Relaxed structures: MoCo2Al

Films of MoCo2Al with (110) faces were cut to different thicknesses. Each has the bulk's composition, and bare surfaces. The in-plane lattice was held at the bulk's, and all atoms relaxed.

MoCo2Al (Fm-3m), spin-polarized, relaxed in r2SCAN:
{"group": "Fm-3m", "cell": {"a": 5.861}, "sites": [["Al", "4b", 0, 0, 0.5], ["Co", "8c", 0.25, 0.25, 0.25], ["Mo", "4a", 0, 0, 0]]}

The (110) surface of MoCo2Al (Fm-3m), 4.1 Å film, spin-polarized, relaxed in r2SCAN:
8
Lattice="4.1442 0 0 0 5.8607 0 0 0 15.0575" pbc="T T F"
Al 2.072 0 6.373
Co 0 1.53 6.645
Mo 2.072 2.93 6.625
Co 0 4.331 6.645
Mo 0 0 8.432
Co 2.072 1.401 8.413
Co 2.072 4.46 8.413
Al 0 2.93 8.684

The (110) surface of MoCo2Al (Fm-3m), 4.1 Å film, spin-polarized, relaxed in PBEsol:
8
Lattice="4.115 0 0 0 5.8195 0 0 0 15.0575" pbc="T T F"
Al 2.058 0 6.34
Mo 2.058 2.91 6.638
Co 0 1.516 6.66
Co 0 4.303 6.66
Mo 0 0 8.419
Co 2.058 1.394 8.397
Co 2.058 4.426 8.397
Al 0 2.91 8.718

The (110) surface of MoCo2Al (Fm-3m), 6.2 Å film, spin-polarized, relaxed in r2SCAN:
12
Lattice="4.1442 0 0 0 5.8607 0 0 0 17.115" pbc="T T F"
Al 2.072 0 6.41
Mo 2.072 2.93 6.546
Co 0 1.479 6.585
Co 0 4.381 6.585
Mo 0 0 8.558
Co 2.072 1.488 8.558
Al 0 2.93 8.558
Co 2.072 4.373 8.558
Co 0 1.479 10.53
Co 0 4.381 10.53
Mo 2.072 2.93 10.569
Al 2.072 0 10.705

The (110) surface of MoCo2Al (Fm-3m), 6.2 Å film, spin-polarized, relaxed in PBEsol:
12
Lattice="4.115 0 0 0 5.8195 0 0 0 17.115" pbc="T T F"
Al 2.058 0 6.417
Mo 2.058 2.91 6.545
Co 0 1.49 6.67
Co 0 4.329 6.67
Mo 0 0 8.558
Co 2.058 1.505 8.558
Al 0 2.91 8.558
Co 2.058 4.314 8.558
Co 0 1.49 10.445
Co 0 4.329 10.445
Mo 2.058 2.91 10.57
Al 2.058 0 10.698

The (110) surface of MoCo2Al (Fm-3m), 8.2 Å film, spin-polarized, relaxed in r2SCAN:
16
Lattice="4.1442 0 0 0 5.8607 0 0 0 19.1725" pbc="T T F"
Al 2.072 0 6.383
Mo 2.072 2.93 6.532
Co 0 1.523 6.631
Co 0 4.338 6.631
Mo 0 0 8.495
Co 2.072 1.473 8.522
Co 2.072 4.387 8.522
Al 0 2.93 8.607
Al 2.072 0 10.565
Co 0 1.457 10.65
Mo 2.072 2.93 10.677
Co 0 4.404 10.65
Co 2.072 1.408 12.541
Co 2.072 4.453 12.541
Mo 0 0 12.641
Al 0 2.93 12.789

The (110) surface of MoCo2Al (Fm-3m), 8.2 Å film, spin-polarized, relaxed in PBEsol:
16
Lattice="4.115 0 0 0 5.8195 0 0 0 19.1725" pbc="T T F"
Al 2.058 0 6.388
Mo 2.058 2.91 6.538
Co 0 1.505 6.683
Co 0 4.314 6.683
Mo 0 0 8.496
Co 2.058 1.476 8.519
Co 2.058 4.344 8.519
Al 0 2.91 8.633
Al 2.058 0 10.539
Co 0 1.434 10.654
Mo 2.058 2.91 10.677
Co 0 4.386 10.654
Co 2.058 1.404 12.489
Co 2.058 4.415 12.489
Mo 0 0 12.635
Al 0 2.91 12.784

The (110) surface of MoCo2Al (Fm-3m), 10.3 Å film, spin-polarized, relaxed in r2SCAN:
20
Lattice="4.1442 0 0 0 5.8607 0 0 0 21.23" pbc="T T F"
Al 2.072 0 6.384
Mo 2.072 2.93 6.527
Co 0 1.529 6.63
Co 0 4.332 6.63
Mo 0 0 8.484
Co 2.072 1.464 8.525
Co 2.072 4.397 8.525
Al 0 2.93 8.601
Al 2.072 0 10.615
Co 0 1.446 10.615
Mo 2.072 2.93 10.615
Co 0 4.414 10.615
Al 0 2.93 12.629
Mo 0 0 12.746
Co 2.072 1.464 12.705
Co 2.072 4.397 12.705
Co 0 1.529 14.6
Co 0 4.332 14.6
Mo 2.072 2.93 14.703
Al 2.072 0 14.846

The (110) surface of MoCo2Al (Fm-3m), 10.3 Å film, spin-polarized, relaxed in PBEsol:
20
Lattice="4.115 0 0 0 5.8195 0 0 0 21.23" pbc="T T F"
Al 2.058 0 6.388
Mo 2.058 2.91 6.555
Co 0 1.503 6.679
Co 0 4.316 6.679
Mo 0 0 8.486
Co 2.058 1.462 8.543
Co 2.058 4.357 8.543
Al 0 2.91 8.623
Al 2.058 0 10.615
Co 0 1.424 10.615
Mo 2.058 2.91 10.615
Co 0 4.395 10.615
Al 0 2.91 12.607
Mo 0 0 12.744
Co 2.058 1.462 12.687
Co 2.058 4.357 12.687
Co 0 1.503 14.551
Co 0 4.316 14.551
Mo 2.058 2.91 14.675
Al 2.058 0 14.842
